Relaxed structures: LiCu4BiO4

Biaxial strain was applied to LiCu4BiO4 in the (001) plane. Positive strain is tensile. Indices refer to the conventional cell of the ordered crystal (C2). The atoms and the rest of the lattice relaxed, so that the only stress is the imposed one.

LiCu4BiO4 (C2), -0.5% biaxial strain in the (001) plane, relaxed in PBEsol (VASP):
{"group": "C2", "cell": {"a": 7.815, "b": 7.957, "c": 5.556, "beta": 130.53}, "sites": [["Bi", "2a", 0, 0.1222, 0], ["Cu", "4c", 0.0162, 0.491, 0.7624], ["Cu", "4c", 0.2305, 0.742, 0.2284], ["Li", "2b", 0, 0.9377, 0.5], ["O", "4c", 0.1858, 0.9223, 0.9832], ["O", "4c", 0.2261, 0.0646, 0.5257]]}

LiCu4BiO4 (C2), -1% biaxial strain in the (001) plane, relaxed in PBEsol (VASP):
{"group": "C2", "cell": {"a": 7.776, "b": 7.917, "c": 5.551, "beta": 130.16}, "sites": [["Bi", "2a", 0, 0.1233, 0], ["Cu", "4c", 0.016, 0.491, 0.762], ["Cu", "4c", 0.2305, 0.742, 0.2288], ["Li", "2b", 0, 0.9369, 0.5], ["O", "4c", 0.1858, 0.922, 0.9818], ["O", "4c", 0.2257, 0.0648, 0.5234]]}

LiCu4BiO4 (C2), -1.5% biaxial strain in the (001) plane, relaxed in PBEsol (VASP):
{"group": "C2", "cell": {"a": 7.737, "b": 7.877, "c": 5.545, "beta": 129.79}, "sites": [["Bi", "2a", 0, 0.1244, 0], ["Cu", "4c", 0.0158, 0.4911, 0.7615], ["Cu", "4c", 0.2305, 0.7419, 0.2291], ["Li", "2b", 0, 0.9361, 0.5], ["O", "4c", 0.1859, 0.9217, 0.9804], ["O", "4c", 0.2253, 0.0651, 0.5211]]}

LiCu4BiO4 (C2), -1.5% biaxial strain in the (001) plane, other dimensions held, relaxed in PBEsol (VASP):
{"group": "C2", "cell": {"a": 7.737, "b": 7.877, "c": 5.528, "beta": 130.47}, "sites": [["Bi", "2a", 0, 0.1262, 0], ["Cu", "4c", 0.0169, 0.4907, 0.7626], ["Cu", "4c", 0.2305, 0.7421, 0.2282], ["Li", "2b", 0, 0.9354, 0.5], ["O", "4c", 0.1831, 0.9221, 0.978], ["O", "4c", 0.225, 0.0644, 0.523]]}
